Relaxed structures: ScPO4

Biaxial strain was applied to ScPO4 in the (001) plane. Positive strain is tensile. The atoms and the rest of the lattice relaxed, so that the only stress is the imposed one.

ScPO4 (I-4), +0.8% biaxial strain in the (001) plane, relaxed in PBE:
{"group": "I-4", "cell": {"a": 5.767, "c": 7.991}, "sites": [["O", "8g", 0.0041, 0.2809, 0.8613], ["P", "2d", 0, 0.5, 0.75], ["Sc", "2a", 0, 0, 0]]}

ScPO4 (I-4), +1.6% biaxial strain in the (001) plane, relaxed in PBE:
{"group": "I-4", "cell": {"a": 5.813, "c": 7.885}, "sites": [["O", "8g", 0.0021, 0.2821, 0.8625], ["P", "2d", 0, 0.5, 0.75], ["Sc", "2a", 0, 0, 0]]}

ScPO4 (I-4), +2.4% biaxial strain in the (001) plane, relaxed in PBE:
{"group": "I-4", "cell": {"a": 5.859, "c": 7.776}, "sites": [["O", "8g", 0.001, 0.2832, 0.8637], ["P", "2d", 0, 0.5, 0.75], ["Sc", "2a", 0, 0, 0]]}

ScPO4 (I-4), +2.4% biaxial strain in the (001) plane, other dimensions held, relaxed in PBE:
{"group": "I-4m2", "cell": {"a": 5.859, "c": 8.093}, "sites": [["O", "8i", 0, 0.2822, 0.8607], ["P", "2d", 0, 0.5, 0.75], ["Sc", "2a", 0, 0, 0]]}
